BaNCSI (P21/m)

This crystal was modelled from BaNCSCl (P21/m) by replacing Cl by I.

Method
Structure relaxed by PBEsol in the program Quantum ESPRESSO. Also run on that structure: the hybrid HSE06@PBE (GPAW). Relaxed separately: the machine-learned potential MACE-MPA-0+D3(BJ).

Computing times, on virtual CPUs of a shared server
Method | k-points | One run
PBEsol (Quantum ESPRESSO) | 4×5×3 | not given
GLLB-SC (GPAW) | 4×5×3 | 8.8 min on 2 CPUs
HSE06@PBE (GPAW) | 2×3×2 | 1.8 min on 4 CPUs
MACE-MPA-0+D3(BJ) | n/a | under 1 s on 1 CPU
One run is the wall time to compute the 10-atom cell from scratch, at fixed geometry with those k-points, plus any analysis of its bands, orbitals and charges, which differs between methods.

Spin-orbit coupling is left out of the properties listed below, though the crystal holds I. The formation energy's elemental references include diamond-cubic C, the I2 molecule and the S8 molecule. In PBEsol, the conduction edge lies off the points of symmetry and was only roughly located, which at times puts the electron mass 10% or more off.

Structure
{"space_group": "P21/m (No. 11)", "abc_angstrom": [6.131, 4.689, 9.075], "angles": [90, 96.44, 90], "sites": [["C", "2e", 0.39, 0.25, 0.858], ["N", "2e", 0.4248, 0.75, 0.1693], ["S", "2e", 0.1376, 0.25, 0.8993], ["I", "2e", 0.7435, 0.25, 0.4443], ["Ba", "2e", 0.2128, 0.25, 0.2681]]}

Stability
At 0 K, MACE-MPA-0+D3(BJ) finds no imaginary vibration in a supercell of 40 atoms.

Properties
Band gap (eV): PBEsol gives 3.28, HSE06@PBE gives 4.43
Formation energy (eV/atom): PBEsol gives −0.949, MACE-MPA-0+D3(BJ) gives −1.083
Volume per atom (Å³): PBEsol gives 25.93, MACE-MPA-0+D3(BJ) gives 27.12
Bulk modulus (GPa): MACE-MPA-0+D3(BJ) gives 28
Harmonic-mean electron mass (m_e): PBEsol gives 1.119
Harmonic-mean hole mass (m_e): PBEsol gives 0.92

In PBEsol the gap is indirect; the valence edge is mainly I p; the conduction edge is mainly C p, Ba d and N p.